Relaxed structures: Cd2HgS2Se

In Cd2HgS2Se, one S atom in 10 was replaced by As, Br or Te. All runs used one cell of 30 atoms, in which the atoms and the lattice relaxed.

Cd2HgS2Se (I-4m2), relaxed in r2SCAN (VASP):
{"group": "I-4m2", "cell": {"a": 4.239, "c": 17.896}, "sites": [["Cd", "4e", 0, 0, 0.3383], ["Hg", "2a", 0, 0, 0], ["S", "4f", 0, 0.5, 0.5819], ["Se", "2c", 0, 0.5, 0.25]]}

As substituting for S in Cd2HgS2Se (I-4m2), 1 in 10, spin-polarized, relaxed in r2SCAN (VASP):
30
Lattice="4.2512 8.5027 0 8.5035 -4.2519 0 -2.1261 6.3773 -8.9462" pbc="T T T"
Hg 2.073 6.393 -8.902
Hg 6.429 10.612 -8.902
Hg 6.377 2.125 -8.846
S 2.126 4.251 -7.457
S 6.341 4.279 -7.465
S 2.12 8.517 -7.47
S 6.382 8.489 -7.47
S 2.162 12.727 -7.465
Cd 8.482 4.275 -6.081
Cd 4.251 8.503 -6.085
Cd 8.524 8.479 -6.081
Cd 4.235 4.248 -6.015
Cd 0.016 4.254 -6.015
Se 4.267 2.089 -4.485
Se 8.488 2.162 -4.485
Se 4.274 6.399 -4.478
Se 8.503 6.377 -4.467
Se 4.229 10.606 -4.478
Cd 2.125 1.991 -2.914
Cd 6.377 2.125 -2.872
Cd 6.387 6.31 -2.874
Cd 10.619 6.443 -2.874
Cd 2.126 6.512 -2.914
As 2.126 4.251 -1.616
S 2.096 -0.078 -1.437
S 6.318 0.026 -1.421
S 6.436 4.225 -1.421
S 10.659 4.329 -1.437
Hg 8.586 0 -0.12
Hg 4.168 4.251 -0.12

As substituting for S in Cd2HgS2Se (I-4m2), 1 in 10, spin-polarized, relaxed in PBEsol (VASP):
30
Lattice="4.2121 8.4262 0 8.4253 -4.2136 0 -2.1066 6.3199 -8.8839" pbc="T T T"
Hg 6.319 2.106 -8.799
Hg 2.059 6.33 -8.844
Hg 6.366 10.523 -8.844
S 2.106 4.213 -7.406
S 6.281 4.238 -7.417
S 2.101 8.438 -7.423
S 6.323 8.414 -7.423
S 2.143 12.614 -7.417
Cd 0.014 4.219 -5.973
Cd 4.198 4.207 -5.973
Cd 8.404 4.236 -6.043
Cd 4.212 8.426 -6.043
Cd 8.446 8.403 -6.043
Se 4.225 2.068 -4.453
Se 8.412 2.145 -4.453
Se 4.233 6.341 -4.448
Se 8.425 6.319 -4.438
Se 4.191 10.511 -4.448
Cd 2.105 1.976 -2.89
Cd 6.319 2.106 -2.854
Cd 6.327 6.254 -2.855
Cd 10.523 6.385 -2.855
Cd 2.107 6.45 -2.89
As 2.106 4.213 -1.595
S 2.079 -0.078 -1.427
S 6.265 0.026 -1.411
S 6.373 4.186 -1.411
S 10.559 4.291 -1.427
Hg 8.494 0 -0.099
Hg 4.144 4.213 -0.099

Br substituting for S in Cd2HgS2Se (I-4m2), 1 in 10, relaxed in r2SCAN (VASP):
30
Lattice="4.2549 8.5761 0 8.5403 -4.3033 0 -2.1427 6.4397 -9.0455" pbc="T T T"
Hg 2.102 6.417 -9.039
Hg 6.408 10.735 -9.039
Hg 5.956 6.423 -8.742
Hg 2.554 10.729 -8.742
S 2.127 4.288 -7.57
S 6.38 4.233 -7.547
S 2.117 8.547 -7.544
S 6.392 8.606 -7.544
S 2.13 12.919 -7.547
Cd 4.234 4.243 -6.12
Cd 0.021 4.333 -6.12
Cd 8.515 4.31 -6.123
Cd 8.536 8.539 -6.123
Cd 4.255 8.576 -6.098
Se 4.292 6.409 -4.559
Se 4.217 10.743 -4.559
Se 4.291 2.115 -4.545
Se 8.504 2.158 -4.545
Se 8.525 6.424 -4.53
Cd 2.122 1.963 -3.08
Cd 2.133 6.613 -3.08
Cd 6.398 2.136 -2.921
Cd 6.4 6.43 -2.935
Cd 10.651 6.419 -2.935
S 2.13 -0.021 -1.509
S 6.354 -0.012 -1.536
Br 2.127 4.288 -1.53
S 6.441 4.285 -1.536
S 10.666 4.293 -1.509
Hg 4.255 8.576 -0.044

Br substituting for S in Cd2HgS2Se (I-4m2), 1 in 10, relaxed in PBEsol (VASP):
30
Lattice="4.2149 8.5257 0 8.4593 -4.2776 0 -2.1222 6.4017 -8.9335" pbc="T T T"
Hg 5.951 6.446 -8.638
Hg 2.478 10.605 -8.638
S 6.325 4.248 -7.477
S 2.107 4.263 -7.483
S 2.105 12.804 -7.477
S 2.097 8.431 -7.434
S 6.333 8.621 -7.434
Cd 4.209 4.241 -6.056
Cd 0.005 4.285 -6.056
Cd 8.42 4.277 -6.041
Cd 4.215 8.526 -6.008
Cd 8.469 8.497 -6.041
Se 4.255 2.121 -4.505
Se 8.419 2.127 -4.505
Se 4.253 6.374 -4.494
Se 8.445 6.387 -4.48
Se 4.177 10.677 -4.494
Cd 2.114 1.948 -3.035
Cd 2.101 6.578 -3.035
Cd 6.337 2.124 -2.887
Cd 6.346 6.379 -2.888
Cd 10.543 6.394 -2.888
S 2.111 -0.031 -1.49
S 6.295 0 -1.503
S 6.38 4.248 -1.503
Br 2.107 4.263 -1.512
S 10.563 4.279 -1.49
Hg 4.197 -0.043 -0.02
Hg 8.477 4.291 -0.02
Hg 4.215 8.526 -0.003

Te substituting for S in Cd2HgS2Se (I-4m2), 1 in 10, relaxed in r2SCAN (VASP):
30
Lattice="4.2645 8.536 0 8.5287 -4.2679 0 -2.1321 6.4019 -9.0218" pbc="T T T"
Hg 6.397 2.134 -8.989
Hg 2.072 6.41 -9.004
Hg 6.457 10.662 -9.004
Hg 6.27 6.4 -8.94
Hg 2.259 10.672 -8.94
S 2.132 4.268 -7.539
S 6.34 4.252 -7.51
S 2.13 8.509 -7.513
S 6.399 8.563 -7.513
S 2.189 12.82 -7.51
Cd 4.219 4.244 -6.067
Cd 0.045 4.292 -6.067
Cd 8.496 4.301 -6.134
Cd 4.264 8.536 -6.115
Cd 8.562 8.503 -6.134
Se 4.296 2.082 -4.538
Se 8.498 2.186 -4.538
Se 4.311 6.412 -4.54
Se 8.529 6.402 -4.516
Se 4.218 10.66 -4.54
Cd 2.124 1.897 -3.051
Cd 2.141 6.638 -3.051
Cd 6.397 2.134 -2.907
Cd 6.41 6.327 -2.915
Cd 10.648 6.477 -2.915
S 2.104 -0.096 -1.472
S 6.324 0.032 -1.456
S 6.469 4.236 -1.456
Te 2.132 4.268 -1.534
S 10.689 4.364 -1.472

Te substituting for S in Cd2HgS2Se (I-4m2), 1 in 10, relaxed in PBEsol (VASP):
30
Lattice="4.2275 8.4626 0 8.4541 -4.2309 0 -2.1133 6.3467 -8.9536" pbc="T T T"
Hg 6.341 2.116 -8.924
Hg 6.218 6.347 -8.87
Hg 2.06 6.353 -8.937
Hg 2.237 10.578 -8.87
Hg 6.395 10.573 -8.937
S 2.114 4.231 -7.484
S 6.286 4.216 -7.456
S 2.111 8.435 -7.459
S 6.344 8.49 -7.459
S 2.169 12.71 -7.456
Cd 8.422 4.265 -6.089
Cd 8.487 8.429 -6.089
Cd 4.227 8.463 -6.07
Cd 4.184 4.207 -6.023
Cd 0.043 4.255 -6.023
Se 4.259 2.064 -4.504
Se 8.422 2.168 -4.504
Se 8.455 6.347 -4.48
Se 4.274 6.357 -4.506
Se 4.181 10.568 -4.506
Cd 2.105 1.88 -3.027
Cd 2.122 6.583 -3.027
Cd 6.341 2.116 -2.882
Cd 6.353 6.275 -2.889
Cd 10.556 6.419 -2.889
S 2.087 -0.094 -1.457
Te 2.114 4.231 -1.53
S 10.594 4.326 -1.457
S 6.272 0.031 -1.443
S 6.409 4.201 -1.443
